Relaxed structures: CaH2F4

In CaH2F4, every Ca atom was replaced by Sr or Cd. Each began in the structure of CaH2F4, and the atoms and the lattice relaxed within its symmetry.

CaH2F4 (Fddd), relaxed in HSE06 (VASP):
{"group": "Fddd", "origin": 2, "cell": {"a": 5.576, "b": 10.123, "c": 10.73}, "sites": [["Ca", "8b", 0.125, 0.125, 0.625], ["F", "32h", 0.038, 0.308, 0.4951], ["H", "16g", 0.125, 0.125, 0.0035]]}

CaH2F4 (Fddd), relaxed in PBEsol (VASP):
{"group": "Fddd", "origin": 2, "cell": {"a": 5.565, "b": 10.062, "c": 10.552}, "sites": [["Ca", "8b", 0.125, 0.125, 0.625], ["F", "32h", 0.0387, 0.3062, 0.4936], ["H", "16g", 0.125, 0.125, 0.0049]]}

CaH2F4 (Fddd), relaxed in r2SCAN (VASP):
{"group": "Fddd", "origin": 2, "cell": {"a": 5.556, "b": 10.119, "c": 10.485}, "sites": [["Ca", "8b", 0.125, 0.125, 0.625], ["F", "32h", 0.0356, 0.3051, 0.493], ["H", "16g", 0.125, 0.125, 0.0054]]}

CaH2F4 (Fddd), relaxed in vdW-DF2 (SIESTA):
{"group": "Fddd", "origin": 2, "cell": {"a": 5.681, "b": 10.278, "c": 10.784}, "sites": [["Ca", "8b", 0.125, 0.125, 0.625], ["F", "32h", 0.0386, 0.3066, 0.4945], ["H", "16g", 0.125, 0.125, 0.0036]]}

SrH2F4 (Fddd), relaxed in PBEsol (VASP):
{"group": "Fddd", "origin": 2, "cell": {"a": 5.721, "b": 10.638, "c": 11.316}, "sites": [["F", "32h", 0.0333, 0.3091, 0.4966], ["H", "16g", 0.125, 0.125, 0.002], ["Sr", "8b", 0.125, 0.125, 0.625]]}

SrH2F4 (Fddd), relaxed in r2SCAN (VASP):
{"group": "Fddd", "origin": 2, "cell": {"a": 5.715, "b": 10.731, "c": 11.198}, "sites": [["F", "32h", 0.0292, 0.3078, 0.4959], ["H", "16g", 0.125, 0.125, 0.0028], ["Sr", "8b", 0.125, 0.125, 0.625]]}

CdH2F4 (Fddd), relaxed in vdW-DF2 (SIESTA):
{"group": "Fddd", "origin": 2, "cell": {"a": 5.677, "b": 10.303, "c": 10.732}, "sites": [["Cd", "8b", 0.125, 0.125, 0.625], ["F", "32h", 0.0368, 0.3052, 0.4939], ["H", "16g", 0.125, 0.125, 0.003]]}

SrH2F4 (Fddd), held on the lattice of CaH2F4, relaxed in HSE06 (VASP):
{"group": "Fddd", "origin": 2, "cell": {"a": 5.578, "b": 10.12, "c": 10.735}, "sites": [["F", "32h", 0.0208, 0.2992, 0.4866], ["H", "16g", 0.125, 0.125, 0.0117], ["Sr", "8b", 0.125, 0.125, 0.625]]}

SrH2F4 (Fddd), held on the lattice of CaH2F4, relaxed in PBEsol (VASP):
{"group": "Fddd", "origin": 2, "cell": {"a": 5.565, "b": 10.062, "c": 10.552}, "sites": [["F", "32h", 0.0201, 0.2966, 0.484], ["H", "16g", 0.125, 0.125, 0.0141], ["Sr", "8b", 0.125, 0.125, 0.625]]}

SrH2F4 (Fddd), held on the lattice of CaH2F4, relaxed in r2SCAN (VASP):
{"group": "Fddd", "origin": 2, "cell": {"a": 5.556, "b": 10.119, "c": 10.484}, "sites": [["F", "32h", 0.0171, 0.2963, 0.4838], ["H", "16g", 0.125, 0.125, 0.0144], ["Sr", "8b", 0.125, 0.125, 0.625]]}
